Crystal record: Na2PO8F (P3)

This crystal was derived from Na2PO8Cl (P3; itself made from LiSO4 by substitution) by replacing Cl by F.

How was it computed?
Structure relaxed by PBEsol in the program VASP.

Computing times, on virtual CPUs of a shared server
Method | k-points | One run
PBEsol (VASP) | 6×6×3 | 3.3 min on 6 CPUs
One run is the wall time to compute the 12-atom cell from scratch, at fixed geometry with those k-points, plus any analysis of its bands, orbitals and charges, which differs between methods.

An atom moved by 2.3 Å as the cell relaxed, so its bonds may not be those that it was built with. The cell's proportions changed by 70% as it relaxed. A machine-learned potential finds that this structure, once disturbed, distorts and gains at least 91 meV per atom. The density of states is a broadened average over interpolated bands, and can be 20% or more from the value at the Fermi level itself. The orbitals' densities at the program's own Fermi level add up to more than the PBEsol density of states. Two such values in three are over 10% too low, and some by half. The formation energy's elemental references include orthorhombic P.

What does the calculation predict?
Formation energy (eV/atom): PBEsol gives −0.762
Volume per atom (Å³): PBEsol gives 18.06
Density of states within 0.4 eV of E_F (states/eV per atom): PBEsol gives 0.82

It has no band gap in PBEsol, and the states at the Fermi level are mainly O p. Local-orbital PBE in the program CP2K has no result, as its relaxation didn't settle in 14 steps.

What is known of its stability?
At 0 K, local-orbital WC in the program SIESTA finds it unstable, with imaginary vibration at the zone centre (down to 137i cm⁻¹). The machine-learned potential SevenNet-0 relaxes the crystal into a higher symmetry, or very nearly so.

Where are the atoms?
The crystal is trigonal (P3). Its primitive cell in extended XYZ format, in Å:
12
Lattice="0 5.4096 3.1232 0 -5.4096 3.1232 6.4134 0 0" pbc="T T T"
O 1.635 -0.391 3.238
O 1.635 -2.41 1.842
O 4.075 0.718 5.82
O 1.635 -2.609 4.289
O 4.075 4.682 2.715
O 4.075 0.01 0.835
O 3.768 -1.803 3.123
O 5.636 1.803 3.123
Na 5.927 -1.803 3.123
Na 1.664 1.803 3.123
P 2.25 -1.803 3.123
F 4.247 1.803 3.123